Relaxed structures: Y5Zr3N8

One point defect at a time was put into Y5Zr3N8: N vacancy (next to 3 Y and 3 Zr); Y vacancy (site 1 of 3); Zr vacancy. The perfect cell has 32 atoms. Its lattice was held, and the atoms relaxed.

A neutral N vacancy (next to 3 Y and 3 Zr) in Y5Zr3N8 (R-3m), 32-atom cell, relaxed in r2SCAN:
{"group": "R3m", "cell": {"a": 6.718, "c": 33.11}, "sites": [["N", "3a", 0, 0, 0.1278], ["N", "3a", 0, 0, 0.372], ["N", "3a", 0, 0, 0.6276], ["N", "9b", 0.0095, 0.5048, 0.8727], ["N", "9b", 0.0099, 0.5049, 0.3725], ["N", "9b", 0.1716, 0.3431, 0.4605], ["N", "9b", 0.1717, 0.3434, 0.9612], ["Y", "3a", 0, 0, 0.2496], ["Y", "3a", 0, 0, 0.5005], ["Y", "3a", 0, 0, 0.7506], ["Y", "3a", 0, 0, 0.9999], ["Y", "9b", 0.0062, 0.5031, 0.2508], ["Y", "9b", 0.1674, 0.3348, 0.0832], ["Zr", "9b", 0.0009, 0.5004, 0], ["Zr", "9b", 0.1731, 0.3461, 0.8323]]}

A neutral N vacancy (next to 3 Y and 3 Zr) in Y5Zr3N8 (R-3m), 32-atom cell, relaxed in PBEsol:
{"group": "R3m", "cell": {"a": 6.665, "c": 32.858}, "sites": [["N", "3a", 0, 0, 0.128], ["N", "3a", 0, 0, 0.372], ["N", "3a", 0, 0, 0.6274], ["N", "9b", 0.0097, 0.5048, 0.8727], ["N", "9b", 0.0099, 0.505, 0.3726], ["N", "9b", 0.1715, 0.3429, 0.961], ["N", "9b", 0.1719, 0.3437, 0.4607], ["Y", "3a", 0, 0, 0.2497], ["Y", "3a", 0, 0, 0.5005], ["Y", "3a", 0, 0, 0.7506], ["Y", "3a", 0, 0, 0.9999], ["Y", "9b", 0.0062, 0.5031, 0.251], ["Y", "9b", 0.1674, 0.3348, 0.0831], ["Zr", "9b", 0.0009, 0.5004, 0.0001], ["Zr", "9b", 0.173, 0.346, 0.8322]]}

A neutral Y vacancy (site 1 of 3) in Y5Zr3N8 (R-3m), 32-atom cell, relaxed in r2SCAN:
{"group": "R-3m", "cell": {"a": 6.718, "c": 33.11}, "sites": [["N", "6c", 0, 0, 0.1273], ["N", "6c", 0, 0, 0.3715], ["N", "18h", 0.0104, 0.5052, 0.8717], ["N", "18h", 0.0226, 0.5113, 0.3738], ["Y", "3b", 0, 0, 0.5], ["Y", "6c", 0, 0, 0.2502], ["Y", "18h", 0.0081, 0.504, 0.7465], ["Zr", "9d", 0, 0.5, 0.5], ["Zr", "9e", 0, 0.5, 0]]}

A neutral Y vacancy (site 1 of 3) in Y5Zr3N8 (R-3m), 32-atom cell, relaxed in PBEsol:
{"group": "R-3m", "cell": {"a": 6.665, "c": 32.858}, "sites": [["N", "6c", 0, 0, 0.1273], ["N", "6c", 0, 0, 0.3715], ["N", "18h", 0.0101, 0.5051, 0.8719], ["N", "18h", 0.0218, 0.5109, 0.3737], ["Y", "3b", 0, 0, 0.5], ["Y", "6c", 0, 0, 0.2503], ["Y", "18h", 0.0075, 0.5037, 0.7468], ["Zr", "9d", 0, 0.5, 0.5], ["Zr", "9e", 0, 0.5, 0]]}

A neutral Zr vacancy in Y5Zr3N8 (R-3m), 32-atom cell, relaxed in r2SCAN:
{"group": "C2/m", "cell": {"a": 11.635, "b": 6.718, "c": 11.698, "beta": 109.36}, "sites": [["N", "4i", 0.1286, 0.5, 0.8869], ["N", "4i", 0.1314, 0.5, 0.3836], ["N", "4i", 0.1319, 0, 0.8803], ["N", "4i", 0.1353, 0, 0.3767], ["N", "8j", 0.1233, 0.2607, 0.1135], ["N", "8j", 0.1378, 0.2625, 0.6283], ["Y", "2a", 0, 0, 0], ["Y", "2d", 0, 0.5, 0.5], ["Y", "4i", 0.2463, 0, 0.7426], ["Y", "4i", 0.2478, 0, 0.2495], ["Y", "8j", 0.0011, 0.2443, 0.7401], ["Zr", "2b", 0, 0.5, 0], ["Zr", "4e", 0.25, 0.25, 0], ["Zr", "4f", 0.25, 0.25, 0.5]]}

A neutral Zr vacancy in Y5Zr3N8 (R-3m), 32-atom cell, relaxed in PBEsol:
{"group": "C2/m", "cell": {"a": 11.544, "b": 6.665, "c": 11.609, "beta": 109.36}, "sites": [["N", "4i", 0.1285, 0.5, 0.8867], ["N", "4i", 0.1314, 0.5, 0.3834], ["N", "4i", 0.132, 0, 0.8805], ["N", "4i", 0.1352, 0, 0.3772], ["N", "8j", 0.1233, 0.2606, 0.1139], ["N", "8j", 0.1373, 0.262, 0.6279], ["Y", "2a", 0, 0, 0], ["Y", "2d", 0, 0.5, 0.5], ["Y", "4i", 0.2463, 0, 0.7429], ["Y", "4i", 0.248, 0, 0.2495], ["Y", "8j", 0.0008, 0.2449, 0.7408], ["Zr", "2b", 0, 0.5, 0], ["Zr", "4e", 0.25, 0.25, 0], ["Zr", "4f", 0.25, 0.25, 0.5]]}
